Ga6AlAsSb6 (R3m)

The starting structure is that of GaSb (F-43m), with 1/7 of the Ga replaced by Al and 1/7 of the Sb replaced by As in one ordered arrangement.

Method
We optimised the atoms and lattice with plane-wave r2SCAN in VASP, keeping the symmetry. For comparison we relaxed it with PBEsol (VASP) and the machine-learned potential PET-OMAD-S.

Computing times, on virtual CPUs of a shared Intel Xeon server
Method | k-points | One run
r2SCAN (VASP) | 8×8×8 | 3.2 min on 16 CPUs
PBEsol (VASP) | 8×8×8 | 2.3 min on 8 CPUs
PET-OMAD-S | n/a | under 1 s on 1 CPU
One run is the wall time to compute the 14-atom cell from scratch, at fixed geometry with those k-points, plus any analysis of its bands, orbitals and charges, which differs between methods.

The density of states is a broadened average over interpolated bands, and can be 20% or more from the value at the Fermi level itself.

Structure
data_Ga6AlAsSb6
_symmetry_space_group_name_H-M 'R3m'
_symmetry_Int_Tables_number 160
_cell_length_a 4.301
_cell_length_b 4.301
_cell_length_c 73.676
_cell_angle_alpha 90
_cell_angle_beta 90
_cell_angle_gamma 120
loop_
_atom_site_label
_atom_site_fract_x
_atom_site_fract_y
_atom_site_fract_z
Al1 0 0 0.4286
Ga1 0 0 0.9984
Ga2 0 0 0.7133
Ga3 0 0 0.1438
Ga4 0 0 0.8587
Ga5 0 0 0.5737
Ga6 0 0 0.2835
As1 0 0 0.2501
Sb1 0 0 0.6773
Sb2 0 0 0.3923
Sb3 0 0 0.1077
Sb4 0 0 0.8227
Sb5 0 0 0.5375
Sb6 0 0 0.9624

Stability
At 0 K, PET-OMAD-S finds no imaginary vibration in a supercell of 56 atoms.

Properties
Property | Method and value
Formation energy (eV/atom) | r2SCAN gives −0.248, PBEsol gives −0.130, PET-OMAD-S gives −0.136
Volume per atom (Å³) | r2SCAN gives 28.10, PBEsol gives 27.84, PET-OMAD-S gives 27.76
Bulk modulus (GPa) | PET-OMAD-S gives 50
Density of states within 0.4 eV of E_F (states/eV per atom) | r2SCAN gives 0.05, PBEsol gives 0.06

It has no band gap in r2SCAN, and the states at the Fermi level are mainly Sb p and Ga p.